Computed properties of InHgGaF6 (P312)

InHgGaF6 was built from InCdGaF6 (P312) by replacing Cd by Hg.

The geometry is from r2SCAN (VASP, 520 eV cutoff) under symmetry constraints. Single-point runs followed with the hybrid HSE06 (VASP). Values from PBEsol (GPAW) and the machine-learned potential PET-MAD-S 1.6 follow a separate relaxation.

Computing times, on virtual CPUs of a shared Intel Xeon server
Method | k-points | One run
r2SCAN (VASP) | 7×7×6 | not given
PBEsol (GPAW) | 7×7×6 | 3.3 min on 2 CPUs
SCAN (GPAW) | 7×7×6 | 3.4 min on 6 CPUs
HSE06 (VASP) | 6×6×6 | not given
SOGGA11-X (VASP) | 4×4×3 | not given
HSE06+BSE (VASP) | 5×5×5 | not given
PET-MAD-S 1.6 | n/a | under 1 s on 1 CPU
One run is the wall time to compute the 9-atom cell from scratch, at fixed geometry with those k-points, plus any analysis of its bands, orbitals and charges, which differs between methods. HSE06 (VASP) takes its exact exchange from every second k-point along each axis. The time of a method with +BSE in its name includes its semilocal bands and screening, but not the run whose gap it borrows.

Spin-orbit coupling is left out of the properties listed below, though the crystal holds Hg. Optical values are for the mean permittivity over polarisations, from direct transitions, broadened by 0.1 eV or more, and lack excitons, local fields and phonons. They have a k-mesh of their own (10×10×8), which can leave them a few per cent off. For HSE06 they come from the transitions of r2SCAN, all moved by the difference between the direct gaps, which can jump by a few tenths of an eV where that gap changes its k-point or its bands. The onset of absorption is not the band gap. In tests on known crystals, it was typically 23% too low in PBEsol and 8% too low in r2SCAN, but 9% too high with the hybrid HSE06. In tests on transparent crystals, the index at 589 nm was typically 11% too high in PBEsol and 6% too high in r2SCAN, and 3 or 4% off with the hybrid HSE06. In tests on known crystals, the index and extinction at 193 nm were typically 0.1 off, and at times 0.6. A method whose gap is too narrow can find absorption in a crystal that is really transparent at that wavelength.

Trigonal, P312 (No. 149), with a = 5.769 Å, c = 5.288 Å
F 6l (0.3865, 0.3203, 0.204)
Ga 1e (2/3, 1/3, 0)
Hg 1a (0, 0, 0)
In 1d (1/3, 2/3, 1/2)

In has 6 F at 2.67 Å; Ga has 6 F at 1.91 Å; Hg has 6 F at 2.33 Å.

Property | r2SCAN | HSE06 | PBEsol | PET-MAD-S 1.6
Band gap (eV) | 1.29 | 2.04 | 1.16 | n/a
Formation energy (eV/atom) | −2.204 | n/a | −2.005 | −2.231
Volume per atom (Å³) | 16.93 | n/a | 17.03 | 17.15
Onset of strong absorption (10 per μm), in eV | 1.98 | 2.61 | 1.97 | n/a
Reflectance at 589 nm (%) | 22.2 | 11.1 | 23.1 | n/a
Refractive index at 589 nm | 2.41 | 2.00 | 2.44 | n/a
Extinction coefficient at 193 nm | 0.80 | 0.86 | 1.00 | n/a
Bulk modulus (GPa) | n/a | n/a | n/a | 35

In r2SCAN the gap is indirect; the valence edge is mainly In s and F p; the conduction edge is mainly Hg s and F p. SOGGA11-X typically makes a semiconductor's gap 1.6 eV too wide. The hybrid SOGGA11-X in the program VASP disagrees on the band gap, giving 3.68 eV.

At 0 K, PET-MAD-S 1.6 finds a vibration that is very soft or unstable.